Relaxed structures: ScInAl2N4

In ScInAl2N4, one Sc atom in 4 was replaced by Y, Zr or Sn. All runs used one cell of 32 atoms, in which the atoms and the lattice relaxed.

Y substituting for Sc in ScInAl2N4 (I-4), 1 in 4, relaxed in PBEsol:
{"group": "I-4", "cell": {"a": 6.674, "c": 18.145}, "sites": [["Al", "4e", 0, 0, 0.248], ["Al", "4f", 0, 0.5, 0.0013], ["Al", "8g", 0.2475, 0.7519, 0.3736], ["In", "8g", 0.2461, 0.247, 0.3735], ["N", "8g", 0.0228, 0.7648, 0.8114], ["N", "8g", 0.0238, 0.2778, 0.0654], ["N", "8g", 0.0245, 0.7693, 0.3086], ["N", "8g", 0.0246, 0.2666, 0.5605], ["Sc", "2b", 0, 0, 0.5], ["Sc", "2c", 0, 0.5, 0.25], ["Sc", "2d", 0, 0.5, 0.75], ["Y", "2a", 0, 0, 0]]}

Zr substituting for Sc in ScInAl2N4 (I-4), 1 in 4, relaxed in PBEsol:
{"group": "I-4", "cell": {"a": 6.651, "c": 18.208}, "sites": [["Al", "4e", 0, 0, 0.2499], ["Al", "4f", 0, 0.5, 0.5012], ["Al", "8g", 0.248, 0.2502, 0.6258], ["In", "8g", 0.2457, 0.7503, 0.6263], ["N", "8g", 0.0239, 0.2648, 0.0605], ["N", "8g", 0.0247, 0.7666, 0.8106], ["N", "8g", 0.0248, 0.7661, 0.3108], ["N", "8g", 0.0258, 0.2666, 0.5605], ["Sc", "2b", 0, 0, 0.5], ["Sc", "2c", 0, 0.5, 0.25], ["Sc", "2d", 0, 0.5, 0.75], ["Zr", "2a", 0, 0, 0]]}

Sn substituting for Sc in ScInAl2N4 (I-4), 1 in 4, relaxed in PBEsol:
{"group": "I-4", "cell": {"a": 6.637, "c": 18.292}, "sites": [["Al", "4e", 0, 0, 0.2492], ["Al", "4f", 0, 0.5, 0.5016], ["Al", "8g", 0.2478, 0.2502, 0.626], ["In", "8g", 0.2468, 0.7521, 0.6263], ["N", "8g", 0.0232, 0.2712, 0.0621], ["N", "8g", 0.0234, 0.7658, 0.8109], ["N", "8g", 0.0251, 0.266, 0.5609], ["N", "8g", 0.0257, 0.767, 0.3099], ["Sc", "2b", 0, 0, 0.5], ["Sc", "2c", 0, 0.5, 0.25], ["Sc", "2d", 0, 0.5, 0.75], ["Sn", "2a", 0, 0, 0]]}
